Relaxed structures: HgCd2S2Se

Films of HgCd2S2Se with (11-20) faces were cut to different thicknesses. Each has the bulk's composition, and bare surfaces. Indices refer to the conventional cell of the ordered crystal (P3m1). The in-plane lattice was held at the bulk's, and all atoms relaxed.

The (11-20) surface of HgCd2S2Se (P3m1), 4.2 Å film, relaxed in PBEsol (GPAW):
12
Lattice="10.2829 0 0 0 7.254 0 0 0 15.0942" pbc="T T F"
Se 5.861 0.996 6.139
S 2.436 3.489 6.395
S 9.322 5.868 6.381
Cd 3.531 1.421 7.17
Cd 0.137 3.833 7.22
Hg 6.991 6.155 7.229
Cd 0.137 0.206 7.874
Hg 6.991 2.528 7.866
Cd 3.531 5.048 7.924
S 9.322 2.241 8.713
S 2.436 7.116 8.699
Se 5.861 4.623 8.956

The (11-20) surface of HgCd2S2Se (P3m1), 6.3 Å film, relaxed in PBEsol (GPAW):
18
Lattice="10.2829 0 0 0 7.254 0 0 0 17.1885" pbc="T T F"
Se 5.966 1.252 6.195
S 2.493 3.579 6.432
S 9.509 5.989 6.418
Cd 3.503 1.399 6.919
Hg 7.106 6.288 6.855
Cd 0.108 3.766 6.967
Hg 6.65 2.156 8.594
S 9.297 2.226 8.594
Cd 3.236 4.673 8.594
Se 5.881 4.728 8.594
S 2.476 7.117 8.594
Cd 10.207 7.096 8.594
Cd 0.108 3.766 10.221
Cd 3.503 1.399 10.269
Hg 7.106 6.288 10.333
S 2.493 3.579 10.756
S 9.509 5.989 10.771
Se 5.966 1.252 10.993

The (11-20) surface of HgCd2S2Se (P3m1), 8.4 Å film, relaxed in PBEsol (GPAW):
24
Lattice="10.2829 0 0 0 7.254 0 0 0 19.2827" pbc="T T F"
Se 5.904 1.143 6.085
S 2.521 3.572 6.415
S 9.467 5.993 6.41
Hg 7.079 6.276 7.007
Cd 3.535 1.429 7.079
Cd 0.184 3.856 7.1
Hg 6.847 2.339 8.195
Cd 3.312 4.774 8.445
Cd 10.218 7.176 8.472
S 9.377 2.307 8.686
S 2.47 7.16 8.709
Se 5.924 4.752 8.762
Se 5.924 1.125 10.52
S 2.47 3.533 10.574
S 9.377 5.934 10.597
Cd 3.312 1.147 10.838
Cd 10.218 3.549 10.811
Hg 6.847 5.966 11.087
Cd 0.184 0.229 12.183
Cd 3.535 5.056 12.204
Hg 7.079 2.649 12.276
S 9.467 2.366 12.873
S 2.521 7.199 12.867
Se 5.904 4.77 13.198
